Orthorhombic Sr4Ga2PN from first principles

This crystal was built from Sr4In2PN (Amm2; itself made from Ca2AuN by substitution) by replacing In by Ga.

Method
Structure relaxed by r2SCAN in our DFT code. Relaxed separately: PBE (our DFT code) and the machine-learned potential MACE-MPA-0.

Computing times, on virtual CPUs of a shared Intel Xeon (Granite Rapids) server
Method | k-points | One run
r2SCAN (our DFT code) | 9×7×9 | 2.1 min on 2 CPUs
r2SCAN (VASP) | 9×7×9 | not given
PBE (our DFT code) | 9×7×9 | 2.6 min on 1 CPU
MACE-MPA-0 | n/a | under 1 s on 1 CPU
One run is the wall time to compute the 8-atom cell from scratch, at fixed geometry with those k-points, plus any analysis of its bands, orbitals and charges, which differs between methods.

A machine-learned potential finds that this structure, once disturbed, distorts and gains at least 38 meV per atom. The density of states is a broadened average over interpolated bands, and can be 20% or more from the value at the Fermi level itself. The formation energy's elemental references include orthorhombic P.

Structure
Orthorhombic, Amm2 (No. 38), with a = 5.266 Å, b = 4.039 Å, c = 21.497 Å
N 2b (1/2, 0, 0.1853)
P 2a (0, 0, 0.8131)
Sr 2a (0, 0, 0.4103), 2b (1/2, 0, 0.6047), 2a (0, 0, 0.2043), 2b (1/2, 0, 0.7661)
Ga 2b (1/2, 0, 0.9788), 2a (0, 0, 0.0374)

Properties
Property | r2SCAN | PBE | MACE-MPA-0
Formation energy (eV/atom) | −0.591 | −0.494 | −0.536
Volume per atom (Å³) | 28.58 | 28.93 | 28.46
Density of states at E_F (states/eV per atom) | 0.42 | 0.49 | n/a

It has no band gap in r2SCAN.

Stability
At 0 K, MACE-MPA-0 finds a vibration that is very soft or unstable.